Relaxed structures: C28H30O2S2

Hydrostatic pressure was applied to C28H30O2S2. The atoms and the lattice relaxed at each pressure.

C28H30O2S2 (P-1), relaxed in rVV10:
{"group": "P-1", "cell": {"a": 4.945, "b": 7.835, "c": 15.067, "alpha": 87.86, "beta": 88.35, "gamma": 77.75}, "sites": [["C", "2i", 0.0242, 0.2649, 0.9722], ["C", "2i", 0.0546, 0.1733, 0.0603], ["C", "2i", 0.1396, 0.7467, 0.2911], ["C", "2i", 0.14, 0.1666, 0.4577], ["C", "2i", 0.1424, 0.4551, 0.3733], ["C", "2i", 0.17, 0.0121, 0.1914], ["C", "2i", 0.1769, 0.7577, 0.8876], ["C", "2i", 0.2502, 0.606, 0.0223], ["C", "2i", 0.2513, 0.0427, 0.1049], ["C", "2i", 0.3119, 0.5889, 0.3411], ["C", "2i", 0.314, 0.2951, 0.4222], ["C", "2i", 0.3151, 0.8774, 0.2569], ["C", "2i", 0.3694, 0.6208, 0.9362], ["C", "2i", 0.3762, 0.4862, 0.087], ["H", "2i", 0.0226, 0.7706, 0.4956], ["H", "2i", 0.0289, 0.4812, 0.5827], ["H", "2i", 0.0302, 0.1866, 0.6652], ["H", "2i", 0.0356, 0.1178, 0.4035], ["H", "2i", 0.0394, 0.703, 0.2343], ["H", "2i", 0.043, 0.4117, 0.3161], ["H", "2i", 0.2662, 0.0528, 0.4926], ["H", "2i", 0.2781, 0.4768, 0.1523], ["H", "2i", 0.3852, 0.9399, 0.3139], ["H", "2i", 0.4105, 0.6334, 0.3982], ["H", "2i", 0.4204, 0.3391, 0.4777], ["H", "2i", 0.4453, 0.9693, 0.0772], ["H", "2i", 0.4795, 0.2283, 0.3772], ["H", "2i", 0.4845, 0.5249, 0.2975], ["H", "2i", 0.4969, 0.1933, 0.7772], ["O", "2i", 0.1849, 0.2456, 0.9077], ["S", "2i", 0.1553, 0.8529, 0.7831]]}

C28H30O2S2 (P-1), at 1.5 GPa, relaxed in r2SCAN+D3(BJ):
{"group": "P-1", "cell": {"a": 4.755, "b": 7.591, "c": 14.693, "alpha": 89.5, "beta": 88.82, "gamma": 79.82}, "sites": [["C", "2i", 0.0281, 0.263, 0.97], ["C", "2i", 0.0577, 0.1717, 0.0591], ["C", "2i", 0.1379, 0.7509, 0.2931], ["C", "2i", 0.1385, 0.1646, 0.4586], ["C", "2i", 0.1407, 0.4563, 0.3746], ["C", "2i", 0.1753, 0.0172, 0.1926], ["C", "2i", 0.1775, 0.7581, 0.8874], ["C", "2i", 0.2489, 0.6073, 0.0234], ["C", "2i", 0.258, 0.0439, 0.1043], ["C", "2i", 0.316, 0.5937, 0.3414], ["C", "2i", 0.3183, 0.2958, 0.4209], ["C", "2i", 0.3216, 0.8845, 0.2588], ["C", "2i", 0.3708, 0.6211, 0.9359], ["C", "2i", 0.3728, 0.4875, 0.0887], ["H", "2i", 0.0247, 0.7707, 0.4934], ["H", "2i", 0.0266, 0.1106, 0.4042], ["H", "2i", 0.0286, 0.4801, 0.5786], ["H", "2i", 0.0297, 0.7044, 0.2356], ["H", "2i", 0.0305, 0.4107, 0.3171], ["H", "2i", 0.0318, 0.1827, 0.6609], ["H", "2i", 0.2665, 0.0519, 0.4936], ["H", "2i", 0.2716, 0.4789, 0.1549], ["H", "2i", 0.3969, 0.9511, 0.317], ["H", "2i", 0.4261, 0.6416, 0.3984], ["H", "2i", 0.4372, 0.3431, 0.4759], ["H", "2i", 0.4545, 0.9695, 0.0761], ["H", "2i", 0.4802, 0.2287, 0.3729], ["H", "2i", 0.4867, 0.5295, 0.295], ["H", "2i", 0.4883, 0.1868, 0.7763], ["O", "2i", 0.1915, 0.2442, 0.9047], ["S", "2i", 0.1541, 0.8497, 0.7815]]}

C28H30O2S2 (P-1), at 1.5 GPa, relaxed in r2SCAN+D4:
{"group": "P-1", "cell": {"a": 4.772, "b": 7.592, "c": 14.732, "alpha": 89.51, "beta": 88.76, "gamma": 79.62}, "sites": [["C", "2i", 0.0274, 0.2632, 0.9703], ["C", "2i", 0.0566, 0.172, 0.059], ["C", "2i", 0.1359, 0.7509, 0.2927], ["C", "2i", 0.1381, 0.1645, 0.4582], ["C", "2i", 0.1393, 0.4565, 0.3746], ["C", "2i", 0.173, 0.0169, 0.192], ["C", "2i", 0.1785, 0.7581, 0.8878], ["C", "2i", 0.2492, 0.6072, 0.0232], ["C", "2i", 0.2562, 0.044, 0.1041], ["C", "2i", 0.3137, 0.5936, 0.3411], ["C", "2i", 0.3169, 0.2961, 0.4211], ["C", "2i", 0.3191, 0.8839, 0.2579], ["C", "2i", 0.3712, 0.6211, 0.9362], ["C", "2i", 0.3727, 0.4874, 0.0883], ["H", "2i", 0.0246, 0.771, 0.4937], ["H", "2i", 0.0264, 0.1108, 0.4039], ["H", "2i", 0.028, 0.7038, 0.2355], ["H", "2i", 0.0298, 0.4107, 0.3172], ["H", "2i", 0.0299, 0.4798, 0.5786], ["H", "2i", 0.0333, 0.1817, 0.6616], ["H", "2i", 0.2664, 0.0513, 0.4928], ["H", "2i", 0.2711, 0.4786, 0.1542], ["H", "2i", 0.3948, 0.9507, 0.3158], ["H", "2i", 0.4224, 0.6419, 0.3981], ["H", "2i", 0.4348, 0.3435, 0.4761], ["H", "2i", 0.4529, 0.9697, 0.0761], ["H", "2i", 0.479, 0.229, 0.3732], ["H", "2i", 0.4847, 0.5289, 0.2951], ["H", "2i", 0.4916, 0.1883, 0.7772], ["O", "2i", 0.191, 0.2445, 0.9052], ["S", "2i", 0.1563, 0.8501, 0.7825]]}

C28H30O2S2 (P-1), at 1.5 GPa, relaxed in HSE06+D3(BJ):
{"group": "P-1", "cell": {"a": 4.768, "b": 7.647, "c": 14.684, "alpha": 88.86, "beta": 88.71, "gamma": 79.34}, "sites": [["C", "2i", 0.0278, 0.2642, 0.9704], ["C", "2i", 0.0581, 0.1727, 0.0598], ["C", "2i", 0.1404, 0.75, 0.2932], ["C", "2i", 0.1412, 0.1652, 0.4586], ["C", "2i", 0.1429, 0.4556, 0.3741], ["C", "2i", 0.1748, 0.0162, 0.193], ["C", "2i", 0.1753, 0.7576, 0.8867], ["C", "2i", 0.2493, 0.6066, 0.0232], ["C", "2i", 0.2579, 0.0437, 0.105], ["C", "2i", 0.3173, 0.5918, 0.3412], ["C", "2i", 0.3195, 0.2954, 0.421], ["C", "2i", 0.322, 0.8828, 0.2591], ["C", "2i", 0.3695, 0.6205, 0.9358], ["C", "2i", 0.3747, 0.4873, 0.0887], ["H", "2i", 0.0211, 0.7709, 0.4932], ["H", "2i", 0.027, 0.4817, 0.5793], ["H", "2i", 0.0292, 0.1127, 0.4045], ["H", "2i", 0.0293, 0.1846, 0.6609], ["H", "2i", 0.0325, 0.7055, 0.2357], ["H", "2i", 0.0339, 0.4114, 0.3165], ["H", "2i", 0.2701, 0.0524, 0.4936], ["H", "2i", 0.2747, 0.4788, 0.155], ["H", "2i", 0.3968, 0.9479, 0.3171], ["H", "2i", 0.4261, 0.6373, 0.3985], ["H", "2i", 0.4376, 0.341, 0.476], ["H", "2i", 0.4538, 0.9692, 0.0768], ["H", "2i", 0.4817, 0.2287, 0.3733], ["H", "2i", 0.4879, 0.1876, 0.776], ["H", "2i", 0.4884, 0.5289, 0.295], ["O", "2i", 0.189, 0.2451, 0.9052], ["S", "2i", 0.1514, 0.8498, 0.7811]]}

C28H30O2S2 (P-1), at 3 GPa, relaxed in r2SCAN+D3(BJ):
{"group": "P-1", "cell": {"a": 4.622, "b": 7.499, "c": 14.401, "alpha": 90.84, "beta": 90.82, "gamma": 98.72}, "sites": [["C", "2i", 0.0318, 0.7384, 0.0314], ["C", "2i", 0.0589, 0.8289, 0.9413], ["C", "2i", 0.1319, 0.2465, 0.7057], ["C", "2i", 0.1363, 0.5428, 0.6246], ["C", "2i", 0.1368, 0.8357, 0.541], ["C", "2i", 0.1761, 0.9801, 0.8058], ["C", "2i", 0.1795, 0.2425, 0.1136], ["C", "2i", 0.247, 0.3917, 0.9757], ["C", "2i", 0.2607, 0.9556, 0.8958], ["C", "2i", 0.3145, 0.4023, 0.6581], ["C", "2i", 0.32, 0.7017, 0.5793], ["C", "2i", 0.3233, 0.1113, 0.7392], ["C", "2i", 0.3693, 0.5108, 0.9097], ["C", "2i", 0.372, 0.3796, 0.0648], ["H", "2i", 0.0189, 0.2959, 0.7644], ["H", "2i", 0.0201, 0.8942, 0.5961], ["H", "2i", 0.0206, 0.5903, 0.6834], ["H", "2i", 0.0286, 0.2283, 0.5085], ["H", "2i", 0.035, 0.5195, 0.424], ["H", "2i", 0.0401, 0.8194, 0.3417], ["H", "2i", 0.2645, 0.5182, 0.8426], ["H", "2i", 0.2696, 0.9464, 0.506], ["H", "2i", 0.404, 0.0433, 0.6793], ["H", "2i", 0.4302, 0.3511, 0.6002], ["H", "2i", 0.4463, 0.6513, 0.5238], ["H", "2i", 0.4593, 0.0311, 0.9247], ["H", "2i", 0.4822, 0.7679, 0.6295], ["H", "2i", 0.4844, 0.817, 0.2246], ["H", "2i", 0.4875, 0.4658, 0.7061], ["O", "2i", 0.1998, 0.7576, 0.0978], ["S", "2i", 0.1573, 0.1529, 0.221]]}
